Tetragonal LiKSTe4 from first principles

This crystal was derived from LiAgSO4 (I-4) by replacing Ag by K, then replacing O by Te.

How was it computed?
Our DFT code relaxed the cell in r2SCAN, with our DFT code's soft PAW datasets, plane waves to 500 eV, Gaussian smearing of 0.02 eV. That geometry also served for the hybrid HSE06 (our DFT code). A copy was also relaxed with PBEsol (our DFT code).

Computing times, on virtual CPUs of a shared AMD EPYC server
Method | k-points | One run
r2SCAN (our DFT code) | 5×5×5 | 62 s on 1 CPU
PBEsol (our DFT code) | 5×5×5 | 28 s on 1 CPU
MS-B86bl (VASP) | 5×5×5 | not given
SCAN (VASP) | 5×5×5 | not given
HSE06 (our DFT code) | 3×3×3 | 53 s on 1 CPU
HISS (our DFT code) | 3×3×3 | 57 s on 1 CPU
One run is the wall time to compute the 7-atom cell from scratch, at fixed geometry with those k-points, plus any analysis of its bands, orbitals and charges, which differs between methods.

The cell's proportions changed by 61% as it relaxed. A machine-learned potential finds that this structure, once disturbed, distorts and gains at least 225 meV per atom. Spin-orbit coupling is left out of the properties listed below, though the crystal holds Te. The formation energy's elemental references include the S8 molecule.

Where are the atoms?
The crystal is tetragonal (I-4). Its primitive cell in extended XYZ format, in Å:
7
Lattice="-4.0834 4.0834 3.8534 4.0834 -4.0834 3.8534 4.0834 4.0834 -3.8534" pbc="T T T"
Li 0 0 0
Te -1.909 2.974 4.524
Te 2.974 1.909 3.183
Te 5.992 1.109 0.671
Te 1.109 2.175 -0.671
S 4.083 0 1.927
K 0 0 3.853

What is known of its stability?
At 0 K, PBEsol finds it unstable, with imaginary vibration at the zone centre (down to 93i cm⁻¹).

What does the calculation predict?
Property | r2SCAN | HSE06 | PBEsol
Band gap (eV) | 0.35 | 0.75 | 0.00
Formation energy (eV/atom) | −0.229 | n/a | −0.134
Volume per atom (Å³) | 36.71 | n/a | 33.99
Harmonic-mean electron mass (m_e) | 0.571 | n/a | n/a

In r2SCAN the valence edge is mainly Te p; the conduction edge is mainly Te p. MS-B86bl in the program VASP disagrees on the harmonic-mean electron mass, giving 0.759 m_e. r2SCAN+D4 in our DFT code has no result, as its dispersion term jumps near this geometry. The machine-learned potential SevenNet-l3i5 has no result, as it relaxes the crystal to another structure.